Relaxed structures: YScInN3

Biaxial strain was applied to YScInN3 in the (100) plane. Positive strain is tensile. The atoms and the rest of the lattice relaxed, so that the only stress is the imposed one.

YScInN3 (I4mm), relaxed in PBE (VASP):
{"group": "I4mm", "cell": {"a": 3.345, "c": 14.168}, "sites": [["In", "2a", 0, 0, 0.6611], ["N", "2a", 0, 0, 0.1622], ["N", "2a", 0, 0, 0.5007], ["N", "2a", 0, 0, 0.8429], ["Sc", "2a", 0, 0, 0.0007], ["Y", "2a", 0, 0, 0.3325]]}

YScInN3 (I4mm), relaxed in SCAN (VASP):
{"group": "I4mm", "cell": {"a": 3.332, "c": 14.006}, "sites": [["In", "2a", 0, 0, 0.6626], ["N", "2a", 0, 0, 0.1614], ["N", "2a", 0, 0, 0.5014], ["N", "2a", 0, 0, 0.8402], ["Sc", "2a", 0, 0, 0.0021], ["Y", "2a", 0, 0, 0.3323]]}

YScInN3 (I4mm), relaxed in PBEsol (SIESTA):
{"group": "I4mm", "cell": {"a": 3.321, "c": 14.046}, "sites": [["In", "2a", 0, 0, 0.6617], ["N", "2a", 0, 0, 0.162], ["N", "2a", 0, 0, 0.5002], ["N", "2a", 0, 0, 0.843], ["Sc", "2a", 0, 0, 0.0006], ["Y", "2a", 0, 0, 0.3325]]}

YScInN3 (I4mm), -1% biaxial strain in the (100) plane, relaxed in PBE (VASP):
{"group": "Imm2", "cell": {"a": 3.311, "b": 3.364, "c": 14.026}, "sites": [["In", "2b", 0, 0.5, 0.338], ["N", "2b", 0, 0.5, 0.1582], ["N", "2b", 0, 0.5, 0.4993], ["N", "2b", 0, 0.5, 0.8381], ["Sc", "2b", 0, 0.5, 0.9989], ["Y", "2b", 0, 0.5, 0.6676]]}

YScInN3 (I4mm), -1% biaxial strain in the (100) plane, relaxed in SCAN (VASP):
{"group": "Imm2", "cell": {"a": 3.298, "b": 3.349, "c": 13.871}, "sites": [["In", "2b", 0, 0.5, 0.3372], ["N", "2b", 0, 0.5, 0.16], ["N", "2b", 0, 0.5, 0.4986], ["N", "2b", 0, 0.5, 0.8385], ["Sc", "2b", 0, 0.5, 0.9979], ["Y", "2b", 0, 0.5, 0.6678]]}

YScInN3 (I4mm), -1% biaxial strain in the (100) plane, relaxed in PBEsol (SIESTA):
{"group": "Imm2", "cell": {"a": 3.289, "b": 3.341, "c": 13.901}, "sites": [["In", "2b", 0, 0.5, 0.3375], ["N", "2b", 0, 0.5, 0.1579], ["N", "2b", 0, 0.5, 0.4998], ["N", "2b", 0, 0.5, 0.8383], ["Sc", "2b", 0, 0.5, 0.999], ["Y", "2b", 0, 0.5, 0.6676]]}

YScInN3 (I4mm), -2% biaxial strain in the (100) plane, relaxed in PBE (VASP):
{"group": "Imm2", "cell": {"a": 3.278, "b": 3.384, "c": 13.885}, "sites": [["In", "2b", 0, 0.5, 0.3372], ["N", "2b", 0, 0.5, 0.159], ["N", "2b", 0, 0.5, 0.4993], ["N", "2b", 0, 0.5, 0.8383], ["Sc", "2b", 0, 0.5, 0.9986], ["Y", "2b", 0, 0.5, 0.6676]]}

YScInN3 (I4mm), -2% biaxial strain in the (100) plane, relaxed in SCAN (VASP):
{"group": "Imm2", "cell": {"a": 3.265, "b": 3.369, "c": 13.731}, "sites": [["In", "2a", 0, 0, 0.337], ["N", "2a", 0, 0, 0.1601], ["N", "2a", 0, 0, 0.4985], ["N", "2a", 0, 0, 0.8384], ["Sc", "2a", 0, 0, 0.9981], ["Y", "2a", 0, 0, 0.6678]]}

YScInN3 (I4mm), -2% biaxial strain in the (100) plane, relaxed in PBEsol (SIESTA):
{"group": "Imm2", "cell": {"a": 3.255, "b": 3.361, "c": 13.76}, "sites": [["In", "2b", 0, 0.5, 0.3368], ["N", "2b", 0, 0.5, 0.1585], ["N", "2b", 0, 0.5, 0.4997], ["N", "2b", 0, 0.5, 0.8385], ["Sc", "2b", 0, 0.5, 0.9988], ["Y", "2b", 0, 0.5, 0.6676]]}

YScInN3 (I4mm), -3% biaxial strain in the (100) plane, relaxed in PBE (VASP):
{"group": "Imm2", "cell": {"a": 3.244, "b": 3.406, "c": 13.743}, "sites": [["In", "2b", 0, 0.5, 0.3366], ["N", "2b", 0, 0.5, 0.1597], ["N", "2b", 0, 0.5, 0.4993], ["N", "2b", 0, 0.5, 0.8384], ["Sc", "2b", 0, 0.5, 0.9984], ["Y", "2b", 0, 0.5, 0.6677]]}

YScInN3 (I4mm), -3% biaxial strain in the (100) plane, relaxed in SCAN (VASP):
{"group": "Imm2", "cell": {"a": 3.231, "b": 3.391, "c": 13.591}, "sites": [["In", "2b", 0, 0.5, 0.3363], ["N", "2b", 0, 0.5, 0.1608], ["N", "2b", 0, 0.5, 0.4985], ["N", "2b", 0, 0.5, 0.8386], ["Sc", "2b", 0, 0.5, 0.9979], ["Y", "2b", 0, 0.5, 0.6679]]}

YScInN3 (I4mm), -3% biaxial strain in the (100) plane, relaxed in PBEsol (SIESTA):
{"group": "Imm2", "cell": {"a": 3.222, "b": 3.383, "c": 13.62}, "sites": [["In", "2b", 0, 0.5, 0.3363], ["N", "2b", 0, 0.5, 0.1591], ["N", "2b", 0, 0.5, 0.4997], ["N", "2b", 0, 0.5, 0.8386], ["Sc", "2b", 0, 0.5, 0.9986], ["Y", "2b", 0, 0.5, 0.6677]]}

YScInN3 (I4mm), -3% biaxial strain in the (100) plane, other dimensions held, relaxed in PBE (VASP):
{"group": "Imm2", "cell": {"a": 3.244, "b": 3.345, "c": 13.743}, "sites": [["In", "2a", 0, 0, 0.3367], ["N", "2a", 0, 0, 0.1593], ["N", "2a", 0, 0, 0.4993], ["N", "2a", 0, 0, 0.8382], ["Sc", "2a", 0, 0, 0.9986], ["Y", "2a", 0, 0, 0.6678]]}
